Ti4AuHgC2 (P-6m2)

Ti4AuHgC2 was modelled from Hf4AuZnC2 (P-6m2) by replacing Zn by Hg, then replacing Hf by Ti.

The geometry is from r2SCAN (VASP, 520 eV cutoff) under symmetry constraints. Single-point runs followed with WC (GPAW). Values from PBEsol (VASP) and the machine-learned potential PET-OMAD-S follow a separate relaxation.

Computing times, on virtual CPUs of a shared Intel Xeon server
Method | k-points | One run
r2SCAN (VASP) | 13×13×3 | not given
r2SCAN (GPAW) | 13×13×3 | 1.8 min on 6 CPUs
PBEsol (VASP) | 13×13×3 | not given
WC (GPAW) | 13×13×3 | 2.4 min on 2 CPUs
MS-B86bl (VASP) | 13×13×3 | not given
PET-OMAD-S | n/a | under 1 s on 1 CPU
One run is the wall time to compute the 8-atom cell from scratch, at fixed geometry with those k-points, plus any analysis of its bands, orbitals and charges, which differs between methods.

The formation energy's elemental references include diamond-cubic C. The density of states is a broadened average over interpolated bands, and can be 20% or more from the value at the Fermi level itself.

The crystal is hexagonal (P-6m2). Its primitive cell in POSCAR format:
Ti4AuHgC2
1.0
3.0931 0 0
-1.5465 2.6787 0
0 0 13.8255
C Hg Ti Au
2 1 4 1
Direct
0.6667 0.3333 0.2454
0.6667 0.3333 0.7546
0.3333 0.6667 0.5
0 0 0.3273
0 0 0.6727
0.3333 0.6667 0.1609
0.3333 0.6667 0.8391
0 0 0

Formation energy (eV/atom): r2SCAN gives −0.733, PBEsol gives −0.691, PET-OMAD-S gives −0.718
Volume per atom (Å³): r2SCAN gives 14.32, PBEsol gives 13.94, PET-OMAD-S gives 13.89
Bulk modulus (GPa): PET-OMAD-S gives 146
Density of states at E_F (states/eV per atom): r2SCAN gives 0.62, PBEsol gives 0.67, WC gives 0.70

It has no band gap in r2SCAN, and the states at the Fermi level are mainly Ti d.

At 0 K, PET-OMAD-S finds no imaginary vibration in a supercell of 32 atoms.